Relaxed structures: CoFe

Films of CoFe with (100) faces were cut to different thicknesses. Each has the bulk's composition, and bare surfaces. The in-plane lattice was held at the bulk's, and all atoms relaxed.

CoFe (Cmmm), spin-polarized, relaxed in PBE:
{"group": "Cmmm", "cell": {"a": 2.829, "b": 4.046, "c": 4.004}, "sites": [["Co", "2a", 0, 0, 0], ["Fe", "2c", 0, 0.5, 0.5]]}

The (100) surface of CoFe (Cmmm), 5.6 Å film, spin-polarized, relaxed in PBE:
8
Lattice="4.0042 0 0 0 4.0456 0 0 0 17.2366" pbc="T T F"
Fe 2.002 0 6.518
Co 0 2.023 6.629
Co 0 0 7.841
Fe 2.002 2.023 7.879
Fe 2.002 0 9.358
Co 0 2.023 9.396
Co 0 0 10.607
Fe 2.002 2.023 10.718

The (100) surface of CoFe (Cmmm), 7.1 Å film, spin-polarized, relaxed in PBE:
10
Lattice="4.0042 0 0 0 4.0456 0 0 0 18.6487" pbc="T T F"
Fe 2.002 0 6.537
Co 0 2.023 6.626
Co 0 0 7.872
Fe 2.002 2.023 7.903
Fe 2.002 0 9.324
Co 0 2.023 9.324
Fe 2.002 2.023 10.746
Co 0 0 10.777
Co 0 2.023 12.023
Fe 2.002 0 12.112

The (100) surface of CoFe (Cmmm), 8.5 Å film, spin-polarized, relaxed in PBE:
12
Lattice="4.0042 0 0 0 4.0456 0 0 0 20.0609" pbc="T T F"
Fe 2.002 0 6.526
Co 0 2.023 6.617
Co 0 0 7.859
Fe 2.002 2.023 7.885
Fe 2.002 0 9.332
Co 0 2.023 9.344
Co 0 0 10.717
Fe 2.002 2.023 10.729
Fe 2.002 0 12.176
Co 0 2.023 12.202
Co 0 0 13.444
Fe 2.002 2.023 13.534

The (100) surface of CoFe (Cmmm), 9.9 Å film, spin-polarized, relaxed in PBE:
14
Lattice="4.0042 0 0 0 4.0456 0 0 0 21.4731" pbc="T T F"
Fe 2.002 0 6.515
Co 0 2.023 6.606
Co 0 0 7.86
Fe 2.002 2.023 7.887
Fe 2.002 0 9.322
Co 0 2.023 9.34
Co 0 0 10.737
Fe 2.002 2.023 10.737
Co 0 2.023 12.133
Fe 2.002 0 12.152
Co 0 0 13.613
Fe 2.002 2.023 13.587
Co 0 2.023 14.867
Fe 2.002 0 14.958
